Relaxed structures: DyTaO4

Films of DyTaO4 with (010) faces were cut to different thicknesses. Each has the bulk's composition, and bare surfaces. The in-plane lattice was held at the bulk's, and all atoms relaxed.

DyTaO4 (P2/c), spin-polarized, not the ground state, relaxed in PBEsol:
{"group": "P2/c", "cell": {"a": 5.112, "b": 5.437, "c": 5.287, "beta": 96.84}, "sites": [["Dy", "2e", 0, 0.233, 0.75], ["O", "4g", 0.2502, 0.0827, 0.1005], ["O", "4g", 0.2684, 0.4375, 0.4938], ["Ta", "2f", 0.5, 0.3076, 0.25]]}

DyTaO4 (P2/c), spin-polarized, not the ground state, relaxed in r2SCAN:
{"group": "P2/c", "cell": {"a": 5.122, "b": 5.472, "c": 5.322, "beta": 96.73}, "sites": [["Dy", "2e", 0, 0.2329, 0.75], ["O", "4g", 0.2509, 0.0853, 0.1017], ["O", "4g", 0.2688, 0.4371, 0.492], ["Ta", "2f", 0.5, 0.3076, 0.25]]}

The (010) surface of DyTaO4 (P2/c), 5.4 Å film, spin-polarized, not the ground state, relaxed in PBEsol:
12
Lattice="5.2866 -0.0002 0 -0.6085 5.0755 0 0 0 17.5374" pbc="T T F"
O 0.037 1.449 6.513
O 1.998 3.626 6.513
Dy 3.965 0 7.459
Ta 1.017 2.538 7.612
O 2.395 1.316 8.314
O -0.36 3.759 8.314
O 5.038 1.316 9.223
O 2.283 3.759 9.223
Ta 3.661 2.538 9.925
Dy 1.322 0 10.078
O 2.68 1.449 11.025
O 4.641 3.626 11.025

The (010) surface of DyTaO4 (P2/c), 5.4 Å film, spin-polarized, not the ground state, relaxed in r2SCAN:
12
Lattice="5.3224 0.0067 0 -0.606 5.0862 0 0 0 17.5374" pbc="T T F"
O 0.047 1.455 6.511
O 2.008 3.634 6.511
Dy 3.992 0.005 7.439
Ta 1.028 2.545 7.605
O 2.415 1.329 8.3
O -0.36 3.761 8.3
O 5.076 1.332 9.238
O 2.301 3.764 9.238
Ta 3.689 2.548 9.933
Dy 1.331 0.002 10.098
O 2.708 1.459 11.026
O 4.669 3.638 11.026

The (010) surface of DyTaO4 (P2/c), 10.9 Å film, spin-polarized, not the ground state, relaxed in PBEsol:
24
Lattice="5.2866 -0.0002 0 -0.6085 5.0755 0 0 0 22.9745" pbc="T T F"
O 0.068 1.431 6.498
O 1.967 3.645 6.498
Dy 3.965 0 7.439
Ta 1.017 2.538 7.617
O 2.429 1.334 8.346
O -0.394 3.741 8.346
O 5.085 1.363 9.156
O 2.236 3.712 9.156
Ta 3.661 2.538 9.822
Dy 1.322 0 10.206
O 2.984 1.278 11.017
O 4.338 3.797 11.017
O 0.341 1.278 11.957
O 1.694 3.797 11.957
Dy 3.965 0 12.768
Ta 1.017 2.538 13.153
O 2.442 1.363 13.818
O -0.407 3.712 13.818
O 5.072 1.334 14.628
O 2.249 3.741 14.628
Ta 3.661 2.538 15.357
Dy 1.322 0 15.536
O 2.711 1.43 16.476
O 4.61 3.645 16.476
